Relaxed structures: ZrMnGe2

Films of ZrMnGe2 were cut with (100) or (101) faces. Each has the bulk's composition, and bare surfaces. Indices refer to the conventional cell of the ordered crystal (P4/nmm). The in-plane lattice was held at the bulk's, and all atoms relaxed.

The (100) surface of ZrMnGe2 (P4/nmm), 11.2 Å film, spin-polarized, relaxed in r2SCAN:
24
Lattice="3.7532 0 0 0 9.5351 0 0 0 22.3224" pbc="T T F"
Mn 1.877 9.458 6.245
Ge 0 1.555 6.281
Ge 1.877 4.816 6.439
Zr 0 6.963 6.502
Zr 1.877 2.593 8.218
Ge 0 4.78 8.221
Ge 1.877 7.792 8.29
Mn 0 9.529 8.268
Ge 0 1.732 10.152
Ge 1.877 4.768 10.229
Zr 0 6.957 10.249
Mn 1.877 9.503 10.211
Mn 0 0.032 12.111
Zr 1.877 2.579 12.073
Ge 0 4.767 12.093
Ge 1.877 7.804 12.171
Ge 0 1.743 14.033
Mn 1.877 0.006 14.055
Ge 1.877 4.755 14.101
Zr 0 6.942 14.104
Zr 1.877 2.572 15.82
Ge 0 4.719 15.883
Ge 1.877 7.98 16.041
Mn 0 0.077 16.077

The (100) surface of ZrMnGe2 (P4/nmm), 11.2 Å film, spin-polarized, relaxed in PBEsol:
24
Lattice="3.7268 0 0 0 9.2785 0 0 0 22.3224" pbc="T T F"
Ge 0 1.407 6.437
Ge 1.863 4.771 6.483
Zr 0 6.954 6.623
Mn 1.863 9.216 6.649
Zr 1.863 2.469 8.263
Ge 0 4.67 8.256
Mn 0 9.209 8.438
Ge 1.863 7.61 8.471
Mn 1.863 0.007 10.244
Ge 0 1.594 10.173
Ge 1.863 4.63 10.227
Zr 0 6.814 10.304
Zr 1.863 2.465 12.018
Ge 0 4.648 12.096
Ge 1.863 7.684 12.149
Mn 0 9.271 12.079
Mn 1.863 0.069 13.884
Ge 0 1.669 13.852
Ge 1.863 4.608 14.067
Zr 0 6.809 14.06
Mn 0 0.062 15.673
Zr 1.863 2.324 15.699
Ge 0 4.508 15.839
Ge 1.863 7.872 15.885

The (101) surface of ZrMnGe2 (P4/nmm), 10.4 Å film, spin-polarized, relaxed in r2SCAN:
24
Lattice="10.2468 0 0 0 3.7532 0 0 0 22.8189" pbc="T T F"
Ge 7.984 0 6.325
Mn 9.52 1.877 6.762
Ge 4.24 0 6.963
Zr 6.426 1.877 7.797
Zr 1.7 0 8.077
Mn 8.777 0 8.721
Ge 3.745 1.877 8.668
Ge 0.128 1.877 9.297
Ge 6.489 0 9.862
Mn 8.118 1.877 10.538
Ge 2.983 0 10.56
Zr 0.231 0 11.437
Zr 5.014 1.877 11.382
Mn 7.375 0 12.281
Ge 2.263 1.877 12.258
Ge 9.003 1.877 12.956
Ge 5.117 0 13.522
Mn 6.715 1.877 14.097
Ge 1.501 0 14.151
Zr 3.546 1.877 14.742
Zr 9.066 0 15.022
Ge 1.006 1.877 15.856
Mn 5.973 0 16.057
Ge 7.508 1.877 16.494

The (101) surface of ZrMnGe2 (P4/nmm), 10.4 Å film, spin-polarized, relaxed in PBEsol:
24
Lattice="9.9989 0 0 0 3.7268 0 0 0 22.8189" pbc="T T F"
Ge 7.934 0 6.511
Ge 4.169 0 6.998
Mn 9.258 1.863 7.151
Zr 6.336 1.863 7.908
Zr 1.533 0 8.043
Ge 3.623 1.863 8.701
Mn 8.605 0 8.887
Ge 0.091 1.863 9.441
Ge 6.419 0 9.939
Ge 2.891 0 10.535
Mn 7.898 1.863 10.553
Zr 4.917 1.863 11.349
Zr 0.202 0 11.47
Mn 7.22 0 12.266
Ge 2.228 1.863 12.284
Ge 8.699 1.863 12.88
Ge 5.027 0 13.377
Mn 6.513 1.863 13.932
Ge 1.496 0 14.118
Zr 3.586 1.863 14.776
Zr 8.781 0 14.911
Mn 5.86 0 15.668
Ge 0.95 1.863 15.821
Ge 7.184 1.863 16.308
